Computed properties of Ti3NbCu3 (R3m)

This crystal was built from Ti3MoCu3 (R3m; itself made from Ti by substitution) by replacing Mo by Nb.

VASP relaxed the cell in r2SCAN, with PBE PAW potentials (Ti_sv, Cu, Nb_sv), a 500 eV cutoff, Gaussian smearing of 0.1 eV. A copy was also relaxed with PBEsol (VASP) and the machine-learned potential SevenNet-0.

Computing times, on virtual CPUs of a shared Intel Xeon server
Method | k-points | One run
r2SCAN (VASP) | 16×16×16 | 16 min on 16 CPUs
PBEsol (VASP) | 16×16×16 | 2.7 min on 16 CPUs
SevenNet-0 | n/a | under 1 s on 1 CPU
One run is the wall time to compute the 7-atom cell from scratch, at fixed geometry with those k-points, plus any analysis of its bands, orbitals and charges, which differs between methods.

A machine-learned potential finds that this structure, once disturbed, distorts and gains at least 130 meV per atom. The density of states is a broadened average over interpolated bands, and can be 20% or more from the value at the Fermi level itself.

The crystal is trigonal (R3m). Its primitive cell in POSCAR format:
Ti3NbCu3
1.0
-2.8301 0 0
1.415 -2.4509 0
1.415 0.817 15.366
Ti Cu Nb
3 3 1
Direct
0.5889 0.2945 0.8834
0.7038 0.8519 0.5557
0.2711 0.1356 0.4067
0.0143 0.0071 0.0214
0.8456 0.4228 0.2684
0.4297 0.7149 0.1446
0.1465 0.5733 0.7198

At 0 K, SevenNet-0 finds no imaginary vibration in a supercell of 28 atoms. In r2SCAN it is unstable against its elements.

Property | r2SCAN | PBEsol | SevenNet-0
Formation energy (eV/atom) | 0.145 | 0.128 | 0.032
Volume per atom (Å³) | 15.23 | 14.71 | 15.34
Bulk modulus (GPa) | n/a | n/a | 117
Density of states at E_F (states/eV per atom) | 1.00 | 1.04 | n/a

It has no band gap in r2SCAN.